Relaxed structures: Sr2Zn3InAl4

One point defect at a time was put into Sr2Zn3InAl4: Al vacancy (site 1 of 3); Sr-on-Al antisite (site 1 of 3); Al vacancy (site 2 of 3). The perfect cell has 30 atoms. Its lattice was held, and the atoms relaxed.

Sr2Zn3InAl4 (P-4m2), relaxed in r2SCAN:
{"group": "P-4m2", "cell": {"a": 4.381, "c": 11.252}, "sites": [["Al", "1c", 0.5, 0.5, 0.5], ["Al", "1d", 0, 0, 0.5], ["Al", "2g", 0, 0.5, 0.1448], ["In", "1b", 0.5, 0.5, 0], ["Sr", "2g", 0, 0.5, 0.7432], ["Zn", "1a", 0, 0, 0], ["Zn", "2g", 0, 0.5, 0.3699]]}

Sr2Zn3InAl4 (P-4m2), relaxed in PBEsol:
{"group": "P-4m2", "cell": {"a": 4.349, "c": 11.139}, "sites": [["Al", "1c", 0.5, 0.5, 0.5], ["Al", "1d", 0, 0, 0.5], ["Al", "2g", 0, 0.5, 0.1457], ["In", "1b", 0.5, 0.5, 0], ["Sr", "2g", 0, 0.5, 0.7434], ["Zn", "1a", 0, 0, 0], ["Zn", "2g", 0, 0.5, 0.3701]]}

A neutral Al vacancy (site 1 of 3) in Sr2Zn3InAl4 (P-4m2), 30-atom cell, relaxed in r2SCAN:
{"group": "C222", "cell": {"a": 6.196, "b": 18.588, "c": 11.252}, "sites": [["Al", "2d", 0, 0, 0.5], ["Al", "4h", 0, 0.173, 0.5], ["Al", "4h", 0, 0.3283, 0.5], ["Al", "4k", 0.25, 0.25, 0.1403], ["Al", "8l", 0.2481, 0.4183, 0.8507], ["In", "2b", 0, 0.5, 0], ["In", "4g", 0, 0.1634, 0], ["Sr", "4k", 0.25, 0.25, 0.7468], ["Sr", "8l", 0.2499, 0.4167, 0.2642], ["Zn", "2a", 0, 0, 0], ["Zn", "4g", 0, 0.3353, 0], ["Zn", "4k", 0.25, 0.25, 0.3641], ["Zn", "8l", 0.2482, 0.0856, 0.6206]]}

A neutral Al vacancy (site 1 of 3) in Sr2Zn3InAl4 (P-4m2), 30-atom cell, relaxed in PBEsol:
{"group": "C222", "cell": {"a": 6.15, "b": 18.451, "c": 11.139}, "sites": [["Al", "2d", 0, 0, 0.5], ["Al", "4h", 0, 0.1719, 0.5], ["Al", "4h", 0, 0.3285, 0.5], ["Al", "4k", 0.25, 0.25, 0.1406], ["Al", "8l", 0.2474, 0.4184, 0.8486], ["In", "2b", 0, 0.5, 0], ["In", "4g", 0, 0.1629, 0], ["Sr", "4k", 0.25, 0.25, 0.7466], ["Sr", "8l", 0.2486, 0.0836, 0.2635], ["Zn", "2a", 0, 0, 0], ["Zn", "4g", 0, 0.3357, 0], ["Zn", "4k", 0.25, 0.25, 0.3644], ["Zn", "8l", 0.2468, 0.4159, 0.6192]]}

A neutral Sr-on-Al antisite (site 1 of 3) in Sr2Zn3InAl4 (P-4m2), 30-atom cell, relaxed in r2SCAN:
{"group": "C222", "cell": {"a": 6.196, "b": 18.588, "c": 11.252}, "sites": [["Al", "2d", 0, 0, 0.5], ["Al", "4h", 0, 0.1727, 0.5], ["Al", "4h", 0, 0.3274, 0.5], ["Al", "4k", 0.25, 0.25, 0.1406], ["Al", "8l", 0.2488, 0.4176, 0.8565], ["In", "2b", 0, 0.5, 0], ["In", "4g", 0, 0.1664, 0], ["Sr", "2c", 0, 0.5, 0.5], ["Sr", "4k", 0.25, 0.25, 0.749], ["Sr", "8l", 0.2463, 0.0858, 0.2476], ["Zn", "2a", 0, 0, 0], ["Zn", "4g", 0, 0.3339, 0], ["Zn", "4k", 0.25, 0.25, 0.3634], ["Zn", "8l", 0.2208, 0.0946, 0.6364]]}

A neutral Sr-on-Al antisite (site 1 of 3) in Sr2Zn3InAl4 (P-4m2), 30-atom cell, relaxed in PBEsol:
{"group": "C222", "cell": {"a": 6.15, "b": 18.451, "c": 11.139}, "sites": [["Al", "2d", 0, 0, 0.5], ["Al", "4h", 0, 0.1731, 0.5], ["Al", "4h", 0, 0.328, 0.5], ["Al", "4k", 0.25, 0.25, 0.1408], ["Al", "8l", 0.2484, 0.4178, 0.8557], ["In", "2b", 0, 0.5, 0], ["In", "4g", 0, 0.166, 0], ["Sr", "2c", 0, 0.5, 0.5], ["Sr", "4k", 0.25, 0.25, 0.7495], ["Sr", "8l", 0.2465, 0.0857, 0.2478], ["Zn", "2a", 0, 0, 0], ["Zn", "4g", 0, 0.3341, 0], ["Zn", "4k", 0.25, 0.25, 0.3632], ["Zn", "8l", 0.2212, 0.0945, 0.636]]}

A neutral Al vacancy (site 2 of 3) in Sr2Zn3InAl4 (P-4m2), 30-atom cell, relaxed in r2SCAN:
{"group": "C222", "cell": {"a": 6.196, "b": 18.588, "c": 11.252}, "sites": [["Al", "2c", 0, 0.5, 0.5], ["Al", "4h", 0, 0.1715, 0.5], ["Al", "4h", 0, 0.3272, 0.5], ["Al", "4k", 0.25, 0.25, 0.1405], ["Al", "8l", 0.2478, 0.0814, 0.8508], ["In", "2b", 0, 0.5, 0], ["In", "4g", 0, 0.1639, 0], ["Sr", "4k", 0.25, 0.25, 0.7469], ["Sr", "8l", 0.2497, 0.4166, 0.264], ["Zn", "2a", 0, 0, 0], ["Zn", "4g", 0, 0.3356, 0], ["Zn", "4k", 0.25, 0.25, 0.3642], ["Zn", "8l", 0.2482, 0.4145, 0.621]]}

A neutral Al vacancy (site 2 of 3) in Sr2Zn3InAl4 (P-4m2), 30-atom cell, relaxed in PBEsol:
{"group": "C222", "cell": {"a": 6.15, "b": 18.451, "c": 11.139}, "sites": [["Al", "2c", 0, 0.5, 0.5], ["Al", "4h", 0, 0.1713, 0.5], ["Al", "4h", 0, 0.3283, 0.5], ["Al", "4k", 0.25, 0.25, 0.1408], ["Al", "8l", 0.2474, 0.0812, 0.8488], ["In", "2b", 0, 0.5, 0], ["In", "4g", 0, 0.1634, 0], ["Sr", "4k", 0.25, 0.25, 0.7467], ["Sr", "8l", 0.2483, 0.4162, 0.2633], ["Zn", "2a", 0, 0, 0], ["Zn", "4g", 0, 0.336, 0], ["Zn", "4k", 0.25, 0.25, 0.3646], ["Zn", "8l", 0.2468, 0.084, 0.6195]]}
